Relaxed structures: Ga2Al3

Biaxial strain was applied to Ga2Al3 in the (001) plane. Positive strain is tensile. Indices refer to the conventional cell of the ordered crystal (C2/m). On the cubic axes of the simpler crystal in which Al and Ga aren't told apart, (001) is of the type {311}. The atoms and the rest of the lattice relaxed, so that the only stress is the imposed one.

Ga2Al3 (C2/m), relaxed in PBE:
{"group": "C2/m", "cell": {"a": 9.496, "b": 2.945, "c": 7.135, "beta": 120.29}, "sites": [["Al", "2c", 0, 0, 0.5], ["Al", "4i", 0.101, 0.5, 0.8976], ["Ga", "4i", 0.1964, 0, 0.2928]]}

Ga2Al3 (C2/m), -1.2% biaxial strain in the (001) plane, relaxed in PBE:
{"group": "C2/m", "cell": {"a": 9.379, "b": 2.91, "c": 7.127, "beta": 118.58}, "sites": [["Al", "2c", 0, 0, 0.5], ["Al", "4i", 0.1012, 0.5, 0.8976], ["Ga", "4i", 0.1961, 0, 0.2928]]}

Ga2Al3 (C2/m), -2.4% biaxial strain in the (001) plane, relaxed in PBE:
{"group": "C2/m", "cell": {"a": 9.267, "b": 2.875, "c": 7.169, "beta": 117.42}, "sites": [["Al", "2c", 0, 0, 0.5], ["Al", "4i", 0.1014, 0.5, 0.8978], ["Ga", "4i", 0.1959, 0, 0.2929]]}

Ga2Al3 (C2/m), -3.6% biaxial strain in the (001) plane, relaxed in PBE:
{"group": "C2/m", "cell": {"a": 9.155, "b": 2.839, "c": 7.243, "beta": 115.73}, "sites": [["Al", "2c", 0, 0, 0.5], ["Al", "4i", 0.1017, 0.5, 0.8982], ["Ga", "4i", 0.1958, 0, 0.2934]]}

Ga2Al3 (C2/m), -3.6% biaxial strain in the (001) plane, other dimensions held, relaxed in PBE:
{"group": "C2/m", "cell": {"a": 9.15, "b": 2.839, "c": 7.07, "beta": 119.38}, "sites": [["Al", "2c", 0, 0, 0.5], ["Al", "4i", 0.1007, 0.5, 0.8977], ["Ga", "4i", 0.197, 0, 0.2934]]}
